Relaxed structures: BaBiO3

In BaBiO3, one Bi atom in 6 (site 1 of 2) was replaced by Mn, Mo or Ag. All runs used one cell of 30 atoms, in which the atoms and the lattice relaxed.

BaBiO3 (C2/m), relaxed in PBEsol:
{"group": "C2/m", "cell": {"a": 10.587, "b": 6.124, "c": 6.185, "beta": 125.29}, "sites": [["Ba", "4i", 0.2487, 0, 0.7399], ["Bi", "2a", 0, 0, 0], ["Bi", "2d", 0, 0.5, 0.5], ["O", "4i", 0.2402, 0.5, 0.8202], ["O", "8j", 0.0449, 0.2564, 0.3057]]}

Mn substituting for Bi (site 1 of 2) in BaBiO3 (C2/m), 1 in 6, spin-polarized, relaxed in PBEsol:
{"group": "C2/m", "cell": {"a": 10.431, "b": 18.065, "c": 6.052, "beta": 125.21}, "sites": [["Ba", "4i", 0.2361, 0, 0.7359], ["Ba", "8j", 0.2395, 0.158, 0.234], ["Bi", "2d", 0, 0.5, 0.5], ["Bi", "4g", 0, 0.3317, 0], ["Bi", "4h", 0, 0.1631, 0.5], ["Mn", "2a", 0, 0, 0], ["O", "4i", 0.2292, 0, 0.2737], ["O", "8j", 0.0214, 0.0757, 0.7931], ["O", "8j", 0.0336, 0.4145, 0.7896], ["O", "8j", 0.0378, 0.2487, 0.795], ["O", "8j", 0.2445, 0.3362, 0.3079]]}

Mo substituting for Bi (site 1 of 2) in BaBiO3 (C2/m), 1 in 6, relaxed in PBEsol:
30
Lattice="-3.6272 0 5.0063 7.0827 0 4.9748 5.355 9.1485 -0.0157" pbc="T T T"
Ba 1.704 3.012 1.256
O 4.97 7.819 1.338
Bi 3.396 0.006 2.388
Bi 3.532 6.111 2.488
O 2.248 1.554 3.527
O 2.304 4.622 3.517
O 7.603 7.607 3.511
Ba -0.044 0.006 3.69
Ba 5.332 3.067 3.688
O 2.204 7.815 3.771
O 5.054 6.077 4.141
O -0.301 3.084 4.157
O 5.248 0.006 4.409
Mo 6.979 0.006 4.999
Bi 1.709 3.065 4.987
Bi 7.064 6.097 4.971
O -1.655 0.006 5.759
O 3.722 2.942 5.826
O 9.077 6.219 5.811
Ba 3.432 6.149 6.246
Ba 3.366 0.006 6.33
O 6.698 1.342 6.328
O 6.507 4.52 6.426
O 1.152 4.641 6.441
O 1.122 1.568 6.467
O 6.477 7.593 6.451
Bi 5.26 3.051 7.479
O 4.031 4.539 8.508
Ba 7.06 6.095 8.679
O 3.931 1.346 8.762

Ag substituting for Bi (site 1 of 2) in BaBiO3 (C2/m), 1 in 6, relaxed in PBEsol:
{"group": "C2/m", "cell": {"a": 10.475, "b": 18.194, "c": 6.105, "beta": 125.44}, "sites": [["Ag", "2a", 0, 0, 0], ["Ba", "4i", 0.2331, 0, 0.7358], ["Ba", "8j", 0.2398, 0.1601, 0.2343], ["Bi", "2d", 0, 0.5, 0.5], ["Bi", "4g", 0, 0.3336, 0], ["Bi", "4h", 0, 0.1677, 0.5], ["O", "4i", 0.2446, 0.5, 0.6872], ["O", "8j", 0.0257, 0.0871, 0.7706], ["O", "8j", 0.0374, 0.2514, 0.7858], ["O", "8j", 0.0386, 0.4163, 0.792], ["O", "8j", 0.2486, 0.3307, 0.3134]]}
